Relaxed structures: In4GaAlAs6

In In4GaAlAs6, one In atom in 8 (site 1 of 2) was replaced by Cd, Sn or Pb. All runs used one cell of 24 atoms, in which the atoms and the lattice relaxed.

In4GaAlAs6 (C222), relaxed in r2SCAN:
{"group": "C222", "cell": {"a": 5.954, "b": 17.923, "c": 5.954}, "sites": [["Al", "2c", 0, 0.5, 0.5], ["As", "4k", 0.25, 0.25, 0.7497], ["As", "8l", 0.2497, 0.4254, 0.2503], ["Ga", "2a", 0, 0, 0], ["In", "4g", 0, 0.3373, 0], ["In", "4h", 0, 0.1627, 0.5]]}

In4GaAlAs6 (started in C222), relaxed in PBEsol (doubtful: it relaxed to a cell whose proportions differ from the given one's by over 8%):
{"group": "P2", "cell": {"a": 5.943, "b": 5.943, "c": 9.406, "beta": 108.41}, "sites": [["Al", "1c", 0.5, 0.4999, 0], ["As", "1b", 0, 0.7497, 0.5], ["As", "1d", 0.5, 0.2504, 0.5], ["As", "2e", 0.1753, 0.2499, 0.8506], ["As", "2e", 0.3247, 0.7501, 0.1494], ["Ga", "1a", 0, 0.9999, 0], ["In", "2e", 0.1626, 0.5, 0.3253], ["In", "2e", 0.3372, 0, 0.6744]]}

Cd substituting for In (site 1 of 2) in In4GaAlAs6 (C222), 1 in 8, relaxed in r2SCAN:
24
Lattice="5.9024 -0.0013 5.9047 -5.9227 0.0017 5.925 2.9586 -9.066 -0.0054" pbc="T T T"
Ga 2.961 -9.046 0.011
As 1.481 -4.532 1.482
Al 5.898 -9.065 2.947
In 2.952 -6.139 2.953
In -0.018 -2.947 2.955
Al -2.949 0 2.962
As 1.467 -7.726 4.438
As -1.474 -4.511 4.447
As 4.428 -4.54 4.42
As 1.485 -1.37 4.439
Cd -0.01 -6.134 5.91
In 5.905 -6.116 5.907
In 2.947 -2.976 5.923
In -2.966 -2.948 5.907
Ga -0.012 -0.006 5.898
As -1.48 -7.716 7.395
As 4.42 -7.71 7.388
As 1.449 -4.522 7.386
As 4.418 -1.352 7.369
As -1.492 -1.35 7.4
In 2.943 -6.098 8.867
In -0.001 -2.949 8.875
As 1.463 -7.702 10.344
As 1.453 -1.331 10.356

Cd substituting for In (site 1 of 2) in In4GaAlAs6 (C222), 1 in 8, relaxed in PBEsol (doubtful: it relaxed to a cell whose proportions differ from the given one's by over 8%):
24
Lattice="5.8868 -0.0015 5.8899 -5.9034 0.0019 5.9065 2.9501 -9.028 -0.0044" pbc="T T T"
Ga 2.952 -9.007 0.012
As 1.478 -4.512 1.48
Al 0.011 -9.026 2.948
Al 5.881 -9.026 2.94
In 2.944 -6.114 2.945
In -0.019 -2.935 2.948
As 1.461 -7.685 4.434
As -1.459 -4.501 4.442
As 4.416 -4.522 4.408
As 1.48 -1.368 4.429
Cd -0.008 -6.108 5.893
In 5.889 -6.09 5.892
In 2.938 -2.967 5.909
In -2.954 -2.938 5.887
Ga -0.01 -0.005 5.881
As 4.408 -1.35 7.348
As -1.47 -7.675 7.366
As 4.405 -7.674 7.368
As 1.438 -4.513 7.358
As -1.483 -1.347 7.377
In 2.938 -6.064 8.843
In 0.005 -2.937 8.848
As 1.466 -7.666 10.315
As 1.452 -1.328 10.329

Sn substituting for In (site 1 of 2) in In4GaAlAs6 (C222), 1 in 8, relaxed in r2SCAN:
24
Lattice="5.9996 0.0002 5.9911 -5.9806 0.0015 5.9721 2.996 -8.9916 0.0035" pbc="T T T"
As 1.492 -4.502 1.492
In 3.003 -6.035 2.997
In 0.014 -2.919 2.982
As 1.512 -7.66 4.477
As -1.513 -4.496 4.465
As 4.502 -4.494 4.501
As 1.503 -1.335 4.477
Sn 0.017 -6.052 5.988
In 5.996 -6.069 5.985
In -2.998 -2.916 5.985
In 3.022 -2.894 5.975
Ga 0.018 -0.011 5.996
As -1.49 -7.657 7.487
As 4.515 -7.657 7.482
As 1.544 -4.48 7.496
As -1.491 -1.346 7.477
As 4.508 -1.329 7.499
In 3.006 -6.107 8.974
In 0.006 -2.919 8.98
Al -2.969 -0.003 8.971
Al 2.994 -0.009 8.973
As 1.499 -7.655 10.466
As 1.515 -1.344 10.466
Ga 0.011 -0.003 11.947

Sn substituting for In (site 1 of 2) in In4GaAlAs6 (C222), 1 in 8, relaxed in PBEsol (doubtful: it relaxed to a cell whose proportions differ from the given one's by over 8%):
24
Lattice="5.9833 0.0044 5.9775 -5.9716 -0.0031 5.9658 2.9831 -8.938 0.002" pbc="T T T"
As 1.484 -4.473 1.483
In 2.987 -5.988 2.992
In 0.019 -2.903 2.982
As 1.502 -7.608 4.467
As -1.506 -4.475 4.462
As 4.486 -4.462 4.492
As 1.491 -1.315 4.469
Sn 0.003 -6.028 5.983
In 5.975 -6.03 5.973
In -2.989 -2.905 5.983
In 3.004 -2.87 5.958
Ga 0.011 -0.001 5.99
As -1.511 -7.616 7.476
As 4.496 -7.607 7.464
As 1.527 -4.458 7.472
As -1.489 -1.337 7.462
As 4.495 -1.324 7.486
In 2.99 -6.076 8.96
In -0.006 -2.906 8.962
Al -2.965 -0.001 8.956
Al 2.98 -0.005 8.958
As 1.51 -1.348 10.445
As 1.487 -7.611 10.455
Ga 0.006 -0.015 11.924

Pb substituting for In (site 1 of 2) in In4GaAlAs6 (C222), 1 in 8, relaxed in r2SCAN:
24
Lattice="5.994 -0.0052 5.9948 -5.9801 0.0052 5.9809 3.0014 -9.0416 0.0035" pbc="T T T"
As 1.498 -4.53 1.504
In 3.007 -6.097 2.999
In 0.001 -2.917 2.959
Al 2.997 -0.034 3.013
As 1.567 -7.768 4.444
As -1.593 -4.435 4.392
As 4.506 -4.535 4.495
As 1.516 -1.392 4.498
Ga 8.981 -9.026 5.997
In 5.999 -6.102 5.993
Pb 0.02 -6.039 5.98
In -3.025 -2.914 5.987
In 3.036 -2.948 5.988
Ga 0.027 -0.039 5.989
As -1.515 -7.744 7.542
As 4.517 -7.711 7.482
As -1.492 -1.362 7.485
As 4.503 -1.339 7.465
As 1.6 -4.441 7.593
In 3.006 -6.154 8.979
In 0.009 -2.91 9.018
Al 3.006 -0.022 8.97
As 1.496 -7.697 10.48
As 1.496 -1.311 10.496

Pb substituting for In (site 1 of 2) in In4GaAlAs6 (C222), 1 in 8, relaxed in PBEsol (doubtful: it relaxed to a cell whose proportions differ from the given one's by over 8%):
24
Lattice="5.9823 -0.006 5.9826 -5.9683 0.0055 5.9686 2.9964 -8.9933 0.0038" pbc="T T T"
As 1.495 -4.507 1.502
In 3.001 -6.064 2.993
In 0.001 -2.903 2.953
Al 2.992 -0.036 3.005
As 1.561 -7.719 4.443
As -1.591 -4.418 4.381
As 4.497 -4.51 4.486
As 1.508 -1.385 4.488
Ga 8.967 -8.976 5.985
In 5.987 -6.068 5.98
Pb 0.022 -5.997 5.969
In -3.019 -2.903 5.974
In 3.031 -2.928 5.976
Ga 0.026 -0.039 5.978
As -1.506 -7.695 7.522
As 4.51 -7.671 7.463
As -1.488 -1.359 7.466
As 4.498 -1.331 7.451
As 1.6 -4.419 7.579
In 3 -6.132 8.959
In 0.007 -2.896 9
Al 3 -0.024 8.955
As 1.493 -7.657 10.461
As 1.493 -1.309 10.477
